Relaxed structures: Ga3AlB2N6

Hydrostatic pressure was applied to Ga3AlB2N6. The atoms and the lattice relaxed at each pressure.

Ga3AlB2N6 (Cm), unstable to distortion according to a learned potential, relaxed in r2SCAN (VASP):
{"group": "Cm", "cell": {"a": 11.114, "b": 2.985, "c": 6.999, "beta": 105.07}, "sites": [["Al", "2a", 0.38, 0, 0.2802], ["B", "2a", 0.2946, 0.5, 0.5697], ["B", "2a", 0.4483, 0, 0.8828], ["Ga", "2a", 0.0552, 0, 0.618], ["Ga", "2a", 0.1061, 0, 0.2189], ["Ga", "2a", 0.2271, 0.5, 0.9314], ["N", "2a", 0.0555, 0.5, 0.7824], ["N", "2a", 0.2029, 0, 0.5104], ["N", "2a", 0.2354, 0, 0.0941], ["N", "2a", 0.3602, 0.5, 0.8006], ["N", "2a", 0.3903, 0.5, 0.4396], ["N", "2a", 0.4944, 0, 0.122]]}

Ga3AlB2N6 (Cm), unstable to distortion according to a learned potential, relaxed in PBEsol (VASP):
{"group": "Cm", "cell": {"a": 11.093, "b": 2.971, "c": 7.005, "beta": 105.2}, "sites": [["Al", "2a", 0.3805, 0, 0.2804], ["B", "2a", 0.2938, 0.5, 0.5696], ["B", "2a", 0.4474, 0, 0.8819], ["Ga", "2a", 0.0556, 0, 0.618], ["Ga", "2a", 0.1061, 0, 0.2185], ["Ga", "2a", 0.2272, 0.5, 0.9311], ["N", "2a", 0.0554, 0.5, 0.7824], ["N", "2a", 0.2038, 0, 0.5112], ["N", "2a", 0.235, 0, 0.0938], ["N", "2a", 0.3605, 0.5, 0.801], ["N", "2a", 0.3903, 0.5, 0.4412], ["N", "2a", 0.4943, 0, 0.1207]]}

Ga3AlB2N6 (Cm), unstable to distortion according to a learned potential, relaxed in LDA (CP2K):
{"group": "Cm", "cell": {"a": 11.041, "b": 2.949, "c": 6.966, "beta": 105.29}, "sites": [["Al", "2a", 0.3804, 0, 0.2802], ["B", "2a", 0.2936, 0.5, 0.569], ["B", "2a", 0.4471, 0, 0.8819], ["Ga", "2a", 0.0556, 0, 0.6173], ["Ga", "2a", 0.1061, 0, 0.2191], ["Ga", "2a", 0.2275, 0.5, 0.931], ["N", "2a", 0.0554, 0.5, 0.783], ["N", "2a", 0.2041, 0, 0.5112], ["N", "2a", 0.2355, 0, 0.0951], ["N", "2a", 0.3608, 0.5, 0.8008], ["N", "2a", 0.3901, 0.5, 0.4401], ["N", "2a", 0.4938, 0, 0.1213]]}

Ga3AlB2N6 (Cm), at 2.5 GPa, relaxed in r2SCAN (VASP):
{"group": "Cm", "cell": {"a": 11.079, "b": 2.972, "c": 6.979, "beta": 105.1}, "sites": [["Al", "2a", 0.3801, 0, 0.2802], ["B", "2a", 0.2944, 0.5, 0.5696], ["B", "2a", 0.4481, 0, 0.8826], ["Ga", "2a", 0.0553, 0, 0.6177], ["Ga", "2a", 0.1061, 0, 0.2191], ["Ga", "2a", 0.2271, 0.5, 0.9312], ["N", "2a", 0.0555, 0.5, 0.7824], ["N", "2a", 0.2032, 0, 0.5106], ["N", "2a", 0.2353, 0, 0.0943], ["N", "2a", 0.3603, 0.5, 0.8007], ["N", "2a", 0.3903, 0.5, 0.4396], ["N", "2a", 0.4943, 0, 0.122]]}

Ga3AlB2N6 (Cm), at 2.5 GPa, relaxed in PBEsol (VASP):
{"group": "Cm", "cell": {"a": 11.059, "b": 2.958, "c": 6.983, "beta": 105.25}, "sites": [["Al", "2a", 0.3806, 0, 0.2804], ["B", "2a", 0.2936, 0.5, 0.5695], ["B", "2a", 0.4471, 0, 0.8818], ["Ga", "2a", 0.0557, 0, 0.6177], ["Ga", "2a", 0.1062, 0, 0.2188], ["Ga", "2a", 0.2272, 0.5, 0.9309], ["N", "2a", 0.0554, 0.5, 0.7825], ["N", "2a", 0.2039, 0, 0.5112], ["N", "2a", 0.2349, 0, 0.0939], ["N", "2a", 0.3607, 0.5, 0.8012], ["N", "2a", 0.3903, 0.5, 0.4412], ["N", "2a", 0.4943, 0, 0.1208]]}

Ga3AlB2N6 (Cm), at 2.5 GPa, relaxed in LDA (CP2K):
{"group": "Cm", "cell": {"a": 11.008, "b": 2.936, "c": 6.945, "beta": 105.32}, "sites": [["Al", "2a", 0.3805, 0, 0.2801], ["B", "2a", 0.2934, 0.5, 0.5689], ["B", "2a", 0.4468, 0, 0.8818], ["Ga", "2a", 0.0557, 0, 0.617], ["Ga", "2a", 0.1061, 0, 0.2194], ["Ga", "2a", 0.2276, 0.5, 0.9308], ["N", "2a", 0.0554, 0.5, 0.7831], ["N", "2a", 0.2043, 0, 0.5114], ["N", "2a", 0.2354, 0, 0.0952], ["N", "2a", 0.3609, 0.5, 0.8009], ["N", "2a", 0.3901, 0.5, 0.4401], ["N", "2a", 0.4937, 0, 0.1213]]}

Ga3AlB2N6 (Cm), at 5 GPa, relaxed in r2SCAN (VASP):
{"group": "Cm", "cell": {"a": 11.045, "b": 2.959, "c": 6.96, "beta": 105.14}, "sites": [["Al", "2a", 0.3801, 0, 0.2801], ["B", "2a", 0.2943, 0.5, 0.5694], ["B", "2a", 0.4478, 0, 0.8824], ["Ga", "2a", 0.0554, 0, 0.6175], ["Ga", "2a", 0.1061, 0, 0.2194], ["Ga", "2a", 0.2272, 0.5, 0.931], ["N", "2a", 0.0555, 0.5, 0.7824], ["N", "2a", 0.2034, 0, 0.5107], ["N", "2a", 0.2352, 0, 0.0944], ["N", "2a", 0.3605, 0.5, 0.8008], ["N", "2a", 0.3904, 0.5, 0.4397], ["N", "2a", 0.4942, 0, 0.122]]}

Ga3AlB2N6 (Cm), at 5 GPa, relaxed in PBEsol (VASP):
{"group": "Cm", "cell": {"a": 11.024, "b": 2.945, "c": 6.963, "beta": 105.28}, "sites": [["Al", "2a", 0.3807, 0, 0.2803], ["B", "2a", 0.2935, 0.5, 0.5694], ["B", "2a", 0.4469, 0, 0.8817], ["Ga", "2a", 0.0558, 0, 0.6174], ["Ga", "2a", 0.1062, 0, 0.2192], ["Ga", "2a", 0.2273, 0.5, 0.9307], ["N", "2a", 0.0554, 0.5, 0.7825], ["N", "2a", 0.2041, 0, 0.5114], ["N", "2a", 0.2348, 0, 0.0941], ["N", "2a", 0.3608, 0.5, 0.8013], ["N", "2a", 0.3903, 0.5, 0.4413], ["N", "2a", 0.4941, 0, 0.1208]]}

Ga3AlB2N6 (Cm), at 5 GPa, relaxed in LDA (CP2K):
{"group": "Cm", "cell": {"a": 10.975, "b": 2.924, "c": 6.925, "beta": 105.35}, "sites": [["Al", "2a", 0.3806, 0, 0.2801], ["B", "2a", 0.2933, 0.5, 0.5688], ["B", "2a", 0.4466, 0, 0.8817], ["Ga", "2a", 0.0558, 0, 0.6167], ["Ga", "2a", 0.1061, 0, 0.2197], ["Ga", "2a", 0.2277, 0.5, 0.9306], ["N", "2a", 0.0554, 0.5, 0.7832], ["N", "2a", 0.2044, 0, 0.5115], ["N", "2a", 0.2354, 0, 0.0954], ["N", "2a", 0.3611, 0.5, 0.801], ["N", "2a", 0.3901, 0.5, 0.4401], ["N", "2a", 0.4936, 0, 0.1213]]}

Ga3AlB2N6 (Cm), at 10 GPa, relaxed in r2SCAN (VASP):
{"group": "Cm", "cell": {"a": 10.982, "b": 2.935, "c": 6.922, "beta": 105.2}, "sites": [["Al", "2a", 0.3803, 0, 0.28], ["B", "2a", 0.294, 0.5, 0.5692], ["B", "2a", 0.4474, 0, 0.8821], ["Ga", "2a", 0.0556, 0, 0.617], ["Ga", "2a", 0.1061, 0, 0.22], ["Ga", "2a", 0.2273, 0.5, 0.9306], ["N", "2a", 0.0555, 0.5, 0.7826], ["N", "2a", 0.2037, 0, 0.511], ["N", "2a", 0.235, 0, 0.0946], ["N", "2a", 0.3607, 0.5, 0.8011], ["N", "2a", 0.3904, 0.5, 0.4398], ["N", "2a", 0.494, 0, 0.122]]}

Ga3AlB2N6 (Cm), at 10 GPa, relaxed in PBEsol (VASP):
{"group": "Cm", "cell": {"a": 10.961, "b": 2.921, "c": 6.924, "beta": 105.35}, "sites": [["Al", "2a", 0.3809, 0, 0.2802], ["B", "2a", 0.2932, 0.5, 0.5692], ["B", "2a", 0.4466, 0, 0.8814], ["Ga", "2a", 0.056, 0, 0.6168], ["Ga", "2a", 0.1063, 0, 0.2198], ["Ga", "2a", 0.2274, 0.5, 0.9303], ["N", "2a", 0.0554, 0.5, 0.7826], ["N", "2a", 0.2044, 0, 0.5116], ["N", "2a", 0.2346, 0, 0.0943], ["N", "2a", 0.361, 0.5, 0.8015], ["N", "2a", 0.3902, 0.5, 0.4414], ["N", "2a", 0.494, 0, 0.1209]]}

Ga3AlB2N6 (Cm), at 10 GPa, relaxed in LDA (CP2K):
{"group": "Cm", "cell": {"a": 10.914, "b": 2.901, "c": 6.887, "beta": 105.41}, "sites": [["Al", "2a", 0.3807, 0, 0.28], ["B", "2a", 0.2931, 0.5, 0.5686], ["B", "2a", 0.4463, 0, 0.8814], ["Ga", "2a", 0.056, 0, 0.6162], ["Ga", "2a", 0.1062, 0, 0.2203], ["Ga", "2a", 0.2278, 0.5, 0.9302], ["N", "2a", 0.0554, 0.5, 0.7833], ["N", "2a", 0.2047, 0, 0.5118], ["N", "2a", 0.2352, 0, 0.0957], ["N", "2a", 0.3613, 0.5, 0.8011], ["N", "2a", 0.3901, 0.5, 0.4401], ["N", "2a", 0.4933, 0, 0.1213]]}
